Relaxed structures: Cr3Si

Superlattices of Cr3Si and Mo3Si were built with (111) interfaces. Each has n planes of Cr and then n of Mo, and n was varied. Each stands free: its atoms and lattice relaxed, so the two kinds of layer share one in-plane lattice. The two pure crystals are given unstrained, in the same structure.

Cr3Si (Pm-3n), relaxed in r2SCAN (VASP):
{"group": "Pm-3n", "cell": {"a": 4.472}, "sites": [["Cr", "6c", 0, 0.5, 0.25], ["Si", "2a", 0, 0, 0]]}

Cr3Si (Pm-3n), relaxed in mBEEF (VASP):
{"group": "Pm-3n", "cell": {"a": 4.44}, "sites": [["Cr", "6c", 0, 0.5, 0.25], ["Si", "2a", 0, 0, 0]]}

Cr3Mo3Si2 (R32), 1 + 1 superlattice, relaxed in r2SCAN (VASP):
{"group": "R32", "cell": {"a": 6.653, "c": 8.143}, "sites": [["Cr", "9e", 0, 0.2512, 0.5], ["Mo", "9d", 0, 0.7504, 0], ["Si", "6c", 0, 0, 0.2589]]}

Cr3Mo3Si2 (R32), 1 + 1 superlattice, relaxed in PBEsol (VASP):
{"group": "R32", "cell": {"a": 6.625, "c": 8.103}, "sites": [["Cr", "9e", 0, 0.251, 0.5], ["Mo", "9d", 0, 0.7503, 0], ["Si", "6c", 0, 0, 0.2587]]}

Cr3Mo3Si2 (R32), 1 + 1 superlattice, relaxed in mBEEF (VASP):
{"group": "R32", "cell": {"a": 6.608, "c": 8.087}, "sites": [["Cr", "9e", 0, 0.2515, 0.5], ["Mo", "9d", 0, 0.7507, 0], ["Si", "6c", 0, 0, 0.2595]]}

Cr3Mo3Si2 (R-3), 2 + 2 superlattice, relaxed in PBEsol (VASP):
{"group": "R-3", "cell": {"a": 6.632, "c": 16.177}, "sites": [["Cr", "18f", 0.0066, 0.7541, 0.3728], ["Mo", "18f", 0.0047, 0.2547, 0.1226], ["Si", "3a", 0, 0, 0], ["Si", "3b", 0, 0, 0.5], ["Si", "6c", 0, 0, 0.2556]]}

Cr3Mo3Si2 (R-3), 2 + 2 superlattice, relaxed in mBEEF (VASP):
{"group": "R-3", "cell": {"a": 6.615, "c": 16.121}, "sites": [["Cr", "18f", 0.0097, 0.7556, 0.3722], ["Mo", "18f", 0.0047, 0.2549, 0.1225], ["Si", "3a", 0, 0, 0], ["Si", "3b", 0, 0, 0.5], ["Si", "6c", 0, 0, 0.2556]]}

Mo3Si (Pm-3n), relaxed in mBEEF (VASP):
{"group": "Pm-3n", "cell": {"a": 4.856}, "sites": [["Mo", "6c", 0, 0.5, 0.25], ["Si", "2a", 0, 0, 0]]}
